Relaxed structures: CdSnP2

In CdSnP2, one Cd atom in 8 was replaced by Pb or Bi. All runs used one cell of 32 atoms, in which the atoms and the lattice relaxed.

Pb substituting for Cd in CdSnP2 (I-42d), 1 in 8, relaxed in r2SCAN:
{"group": "I-4", "cell": {"a": 8.479, "c": 23.254}, "sites": [["Cd", "2a", 0, 0, 0], ["Cd", "2c", 0, 0.5, 0.25], ["Cd", "2d", 0, 0.5, 0.75], ["Cd", "8g", 0.2432, 0.7513, 0.8733], ["P", "8g", 0.0025, 0.7579, 0.19], ["P", "8g", 0.0042, 0.2706, 0.4309], ["P", "8g", 0.0047, 0.2539, 0.9383], ["P", "8g", 0.0057, 0.7519, 0.6865], ["Pb", "2b", 0, 0, 0.5], ["Sn", "4e", 0, 0, 0.253], ["Sn", "4f", 0, 0.5, 0.001], ["Sn", "8g", 0.245, 0.7547, 0.1266]]}

Pb substituting for Cd in CdSnP2 (I-42d), 1 in 8, relaxed in PBEsol:
{"group": "I-4", "cell": {"a": 8.411, "c": 23.205}, "sites": [["Cd", "2a", 0, 0, 0], ["Cd", "2c", 0, 0.5, 0.25], ["Cd", "2d", 0, 0.5, 0.75], ["Cd", "8g", 0.2428, 0.7511, 0.8733], ["P", "8g", 0.0003, 0.756, 0.19], ["P", "8g", 0.0023, 0.269, 0.4307], ["P", "8g", 0.0029, 0.2519, 0.9383], ["P", "8g", 0.004, 0.7499, 0.6866], ["Pb", "2b", 0, 0, 0.5], ["Sn", "4e", 0, 0, 0.253], ["Sn", "4f", 0, 0.5, 0.0009], ["Sn", "8g", 0.2447, 0.7549, 0.1268]]}

Pb substituting for Cd in CdSnP2 (I-42d), 1 in 8, relaxed in r2SCAN+SOC:
{"group": "I-4", "cell": {"a": 8.474, "c": 23.252}, "sites": [["Cd", "2a", 0, 0, 0], ["Cd", "2c", 0, 0.5, 0.25], ["Cd", "2d", 0, 0.5, 0.75], ["Cd", "8g", 0.2432, 0.7513, 0.8733], ["P", "8g", 0.0025, 0.7578, 0.19], ["P", "8g", 0.004, 0.2704, 0.431], ["P", "8g", 0.0047, 0.2538, 0.9383], ["P", "8g", 0.0057, 0.7519, 0.6866], ["Pb", "2b", 0, 0, 0.5], ["Sn", "4e", 0, 0, 0.2529], ["Sn", "4f", 0, 0.5, 0.0009], ["Sn", "8g", 0.245, 0.7546, 0.1266]]}

Bi substituting for Cd in CdSnP2 (I-42d), 1 in 8, relaxed in r2SCAN:
{"group": "I-4", "cell": {"a": 8.493, "c": 23.28}, "sites": [["Bi", "2b", 0, 0, 0.5], ["Cd", "2a", 0, 0, 0], ["Cd", "2c", 0, 0.5, 0.25], ["Cd", "2d", 0, 0.5, 0.75], ["Cd", "8g", 0.2428, 0.7503, 0.8729], ["P", "8g", 0.0023, 0.2695, 0.4325], ["P", "8g", 0.0024, 0.756, 0.1892], ["P", "8g", 0.0039, 0.2527, 0.9378], ["P", "8g", 0.0046, 0.7526, 0.6872], ["Sn", "4e", 0, 0, 0.2517], ["Sn", "4f", 0, 0.5, 0.5012], ["Sn", "8g", 0.2453, 0.247, 0.8732]]}

Bi substituting for Cd in CdSnP2 (I-42d), 1 in 8, relaxed in PBEsol:
{"group": "I-4", "cell": {"a": 8.425, "c": 23.213}, "sites": [["Bi", "2b", 0, 0, 0.5], ["Cd", "2a", 0, 0, 0], ["Cd", "2c", 0, 0.5, 0.25], ["Cd", "2d", 0, 0.5, 0.75], ["Cd", "8g", 0.2424, 0.7499, 0.8729], ["P", "8g", 0.0002, 0.754, 0.1892], ["P", "8g", 0.0003, 0.2689, 0.4321], ["P", "8g", 0.0021, 0.2506, 0.9377], ["P", "8g", 0.003, 0.7507, 0.6873], ["Sn", "4e", 0, 0, 0.2517], ["Sn", "4f", 0, 0.5, 0.5013], ["Sn", "8g", 0.2451, 0.2468, 0.8731]]}

Bi substituting for Cd in CdSnP2 (I-42d), 1 in 8, relaxed in r2SCAN+SOC:
{"group": "I-4", "cell": {"a": 8.495, "c": 23.231}, "sites": [["Bi", "2b", 0, 0, 0.5], ["Cd", "2a", 0, 0, 0], ["Cd", "2c", 0, 0.5, 0.25], ["Cd", "2d", 0, 0.5, 0.75], ["Cd", "8g", 0.2427, 0.7505, 0.873], ["P", "8g", 0.0025, 0.7564, 0.1893], ["P", "8g", 0.0027, 0.2709, 0.432], ["P", "8g", 0.0043, 0.253, 0.9379], ["P", "8g", 0.0053, 0.7524, 0.6869], ["Sn", "4e", 0, 0, 0.2521], ["Sn", "4f", 0, 0.5, 0.5006], ["Sn", "8g", 0.2455, 0.2462, 0.8734]]}
